Crystal record: Ca4Au4Si3Ge (R3)

Ca4Au4Si3Ge was derived from CaPtSi (P213) by replacing 25% of the Si by Ge in an ordered pattern, then replacing Pt by Au.

Method
Structure relaxed by r2SCAN in our DFT code. Relaxed separately: the hybrid HSE06 (our DFT code), PBEsol (VASP) and the machine-learned potential MACE-MPA-0.

Computing times, on virtual CPUs of a shared AMD EPYC server
Method | k-points | One run
r2SCAN (our DFT code) | 5×5×5 | 2.2 min on 1 CPU
r2SCAN (VASP) | 5×5×5 | not given
PBEsol (VASP) | 5×5×5 | not given
v2-sregTM (VASP) | 5×5×5 | not given
r2SCAN (our DFT code, second run) | 5×5×5 | 89 s on 1 CPU
HSE06 (our DFT code) | 5×5×5 | 89 s on 6 CPUs
HSE12s (our DFT code) | 5×5×5 | 91 s on 6 CPUs
MACE-MPA-0 | n/a | under 1 s on 1 CPU
One run is the wall time to compute the 12-atom cell from scratch, at fixed geometry with those k-points, plus any analysis of its bands, orbitals and charges, which differs between methods.

Structure
The crystal is trigonal (R3). Its primitive cell in POSCAR format:
Ca4Au4Si3Ge
1.0
6.4829 0.0051 0.0051
0.0051 6.4829 0.0051
0.0051 0.0051 6.4829
Ge Si Ca Au
1 3 4 4
Direct
0.4454 0.4454 0.4454
0.0575 0.5604 0.9395
0.9395 0.0575 0.5604
0.5604 0.9395 0.0575
0.154 0.154 0.154
0.3486 0.8511 0.6509
0.6509 0.3486 0.8511
0.8511 0.6509 0.3486
0.8259 0.8259 0.8259
0.6788 0.1648 0.323
0.323 0.6788 0.1648
0.1648 0.323 0.6788

Stability
At 0 K, MACE-MPA-0 finds no imaginary vibration at the zone centre.

Properties
Property | Method and value
Formation energy (eV/atom) | r2SCAN gives −0.649, HSE06 gives −0.558, PBEsol gives −0.618, MACE-MPA-0 gives −0.570
Volume per atom (Å³) | r2SCAN gives 22.71, HSE06 gives 22.90, PBEsol gives 22.25, MACE-MPA-0 gives 23.36
Bulk modulus (GPa) | MACE-MPA-0 gives 60

It has no band gap in r2SCAN. It has none in HSE06 or HSE12s either.